Magnetic moments of ScCo6Sn4Ge2 (P6/mmm)

The starting structure is that of ScMn6Sn4Ge2 (P6/mmm), with Mn replaced by Co.

Method
VASP relaxed the atoms and the lattice in PBE, with PBE PAW potentials (Sc_sv, Co, Ge_d, Sn_d), a 520 eV cutoff, Gaussian smearing of 0.1 eV and 6×6×3 k-points along the computed cell's own vectors. The spins are collinear and spin–orbit coupling is left out, so no moment has an orbital part. An atom's moment is the part within a sphere round it, so the atoms' moments needn't add up to the cell's.

Computing times, on virtual CPUs of a shared server
Method | k-points | Work | Runs | Total CPU time
PBE (VASP) | 6×6×3 | 1 cell of 13 atoms, relaxed | 5 | 12 h
A total includes any relaxation, mostly from another method's geometry, and further runs for band edges, spin states, other properties or references, whose cells and meshes can differ.

The PBE formation energy is against the pure elements, each relaxed by the same method, and has no fitted corrections. In a test on known compounds, such values lay typically 0.05 eV per atom from measured enthalpies, and over 0.18 in one case of ten. It doesn't show whether the crystal is stable against other compounds.

Structure
The crystal is hexagonal, P6/mmm (No. 191), with a = 5.223 Å, c = 8.302 Å. These and the sites are of the conventional cell, and the computed one has 13 atoms.

Element | Site | Position | Spin moment in PBE (μB)
Sc | 1a | 0, 0, 0 | 0.00
Co | 6i | 0, 1/2, 0.2283 | 0.00
Ge | 2c | 1/3, 2/3, 0 | 0.00
Sn | 2d | 1/3, 2/3, 1/2 | 0.00
Sn | 2e | 0, 0, 0.3283 | 0.00

Results
Property | Method and value
Net spin moment of the 13-atom cell | PBE gives 0.00 μB
Formation energy | PBE gives −0.244 eV/atom
Volume | PBE gives 15.09 Å³ per atom

In PBE the state given has no atom with a moment of 0.1 μB or more, and no gap or one of under 0.1 eV. Its spins started with sizes of 2.5 μB on Co. The crystal was first relaxed from a start with parallel spins, and two other patterns of signs were then tried at that geometry. Both ended with much the same moments as the first. An order that wasn't tried may lie lower. The relaxation kept the symmetry of the atoms and their starting spins. Any distortions of under 0.02 Å were then averaged out.